Crystal record: La2FeAl8 (P4/mmm)

The starting structure is that of Lu2FeGa8 (P4/mmm), with Lu replaced by La and Ga replaced by Al.

Method
PBE: plane-wave DFT (VASP), gave the structure
MACE-MPA-0: machine-learned potential, relaxed for itself
r2SCAN+rVV10: meta-GGA DFT (VASP), at the PBE geometry

Computing times, on virtual CPUs of a shared server
Method | k-points | One run
PBE (VASP) | 8×8×3 | 3.7 min on 2 CPUs
r2SCAN+rVV10 (VASP) | 8×8×3 | 7.1 min on 4 CPUs
MACE-MPA-0 | n/a | under 1 s on 1 CPU
One run is the wall time to compute the 11-atom cell from scratch, at fixed geometry with those k-points, plus any analysis of its bands, orbitals and charges, which differs between methods.

The density of states is a broadened average over interpolated bands, and can be 20% or more from the value at the Fermi level itself. The properties listed below are for a state with no moment on Fe.

Structure
The crystal is tetragonal (P4/mmm). Its primitive cell in extended XYZ format, in Å:
11
Lattice="4.3505 0 0 0 4.3505 0 0 0 11.6107" pbc="T T T"
Al 2.175 0 10.326
Al 0 2.175 10.326
Al 2.175 0 1.284
Al 0 2.175 1.284
Al 2.175 0 5.805
Al 0 2.175 5.805
Al 2.175 2.175 8.087
Al 2.175 2.175 3.524
Fe 0 0 0
La 0 0 8.082
La 0 0 3.528

Properties
Property | Method and value
Formation energy (eV/atom) | PBE gives −0.308, MACE-MPA-0 gives −0.303
Volume per atom (Å³) | PBE gives 19.98, MACE-MPA-0 gives 19.74
Bulk modulus (GPa) | MACE-MPA-0 gives 74
Density of states within 0.4 eV of E_F (states/eV per atom) | PBE gives 0.47, r2SCAN+rVV10 gives 0.41

It has no band gap in PBE. PBEsol in the program GPAW has no result, as it didn't converge within the allowed steps.

Stability
At 0 K, MACE-MPA-0 finds no imaginary vibration in a supercell of 44 atoms.